Computed properties of ScInCS (P3m1)

The starting structure is that of InN (P6_3mc), with half of the In replaced by Sc and N replaced by equal parts of C and S in one ordered arrangement.

Method
We optimised the atoms and lattice with plane-wave PBE+D3(BJ) in our DFT code, keeping the symmetry. We then ran the hybrid HSE03 (VASP) on the result. For comparison we relaxed it with r2SCAN+rVV10 (our DFT code).

Computing times, on virtual CPUs of a shared Intel Xeon (Granite Rapids) server
Method | k-points | One run
PBE+D3(BJ) (our DFT code) | 8×8×4 | 19 s on 1 CPU
r2SCAN+rVV10 (our DFT code) | 8×8×4 | 30 s on 1 CPU
HSE03 (VASP) | 5×5×3 | not given
One run is the wall time to compute the 4-atom cell from scratch, at fixed geometry with those k-points, plus any analysis of its bands, orbitals and charges, which differs between methods.

The formation energy's elemental references include diamond-cubic C and the S8 molecule.

Properties
Band gap (eV): PBE+D3(BJ) gives 1.02, HSE03 gives 1.44, r2SCAN+rVV10 gives 1.14
Formation energy (eV/atom): PBE+D3(BJ) gives −0.371, r2SCAN+rVV10 gives −0.530
Volume per atom (Å³): PBE+D3(BJ) gives 20.45, r2SCAN+rVV10 gives 20.50
Bulk modulus (GPa): PBE+D3(BJ) gives 62
Harmonic-mean electron mass (m_e): r2SCAN+rVV10 gives 1.269
Shear modulus (GPa): PBE+D3(BJ) gives 21

In PBE+D3(BJ) the gap is indirect; the valence edge is mainly C p and Sc d; the conduction edge is mainly Sc d.

Stability
At 0 K, PBE+D3(BJ) finds no imaginary vibration at the zone centre.

Structure
{"space_group": "P3m1 (No. 156)", "abc_angstrom": [3.836, 3.836, 6.42], "angles": [90, 90, 120], "sites": [["C", "1c", 0.6667, 0.3333, 0.8756], ["S", "1a", 0, 0, 0.3847], ["Sc", "1c", 0.6667, 0.3333, 0.5544], ["In", "1a", 0, 0, 0.9453]]}

Sc has 1 C at 2.06 and 3 S at 2.47 Å; In has 3 C at 2.26 Å.